Computed properties of FePdF6 (R-3)

The starting structure is a calculated one, made by putting other elements into a structure from the Materials Project or the Crystallography Open Database and relaxing it with the learned potential PET-OMat.

VASP relaxed the cell in r2SCAN, with PBE PAW potentials (F, Fe, Pd), a 520 eV cutoff, Gaussian smearing of 0.1 eV. That geometry also served for SCAN (VASP). A copy was also relaxed with PBEsol (GPAW) and the machine-learned potential SevenNet-l3i5.

Computing times, on virtual CPUs of a shared Intel Xeon server
Method | k-points | One run
r2SCAN (VASP) | 9×9×9 | not given
r2SCAN (GPAW) | 9×9×9 | 20 min on 8 CPUs
PBEsol (GPAW) | 9×9×9 | 3.5 min on 8 CPUs
MVS (VASP) | 9×9×9 | not given
SCAN (VASP) | 9×9×9 | not given
HSE06 (VASP) | 5×5×5 | not given
SevenNet-l3i5 | n/a | under 1 s on 1 CPU
PBEsol+DMFT (w2dynamics) | 8×8×8 | not given
One run is the wall time to compute the 8-atom cell from scratch, at fixed geometry with those k-points, plus any analysis of its bands, orbitals and charges, which differs between methods. DMFT's k-points and times are for primitive cells, which can have fewer atoms, and one run covers its bands and all the iterations of its loop.

A machine-learned potential finds that this structure, once disturbed, distorts and gains at least 8 meV per atom. r2SCAN often misses the gap of magnetic compounds like this one. The density of states is a broadened average over interpolated bands, and can be 20% or more from the value at the Fermi level itself. The spins were started parallel, and another order may lie lower.

The crystal is trigonal (R-3). Its primitive cell in extended XYZ format, in Å:
8
Lattice="2.5072 1.4475 4.5873 -2.5072 1.4475 4.5873 0 -2.8951 4.5873" pbc="T T T"
F -0.683 1.482 8.053
F 0.683 -1.482 5.709
F 1.625 -0.149 8.053
F -1.625 0.149 5.709
F -0.942 -1.332 8.053
F 0.942 1.332 5.709
Fe 0 0 0
Pd 0 0 6.881

Property | r2SCAN | PBEsol | SevenNet-l3i5 | SCAN
Formation energy (eV/atom) | −2.002 | −1.649 | n/a | n/a
Spin moment per atom (μB) | 0.50 | 0.50 | n/a | 0.75
Volume per atom (Å³) | 12.49 | 12.94 | 13.83 | n/a
Bulk modulus (GPa) | n/a | n/a | 18 | n/a
Density of states at E_F (states/eV per atom) | 0.38 | 0.32 | n/a | 0.36

It has no band gap in r2SCAN, and the states at the Fermi level are mainly Pd d and F p. Dynamical mean-field theory (PBEsol+DMFT in w2dynamics; U = 7.2 eV and J = 0.82 eV on Fe d; U = 5.2 eV and J = 0.7 eV on Pd d; a static U of 12 eV on F p) describes the paramagnet at 600 K. Such results depend on U and J, and a gap is typically 0.6 eV off. The paramagnet is an insulator, whose states are 67% Fe and Pd d just below the gap and 73% just above. It has a gap of about 0.6 eV and unscreened d moments of up to 4.8 μB.

At 0 K, SevenNet-l3i5 finds no imaginary vibration in a supercell of 64 atoms.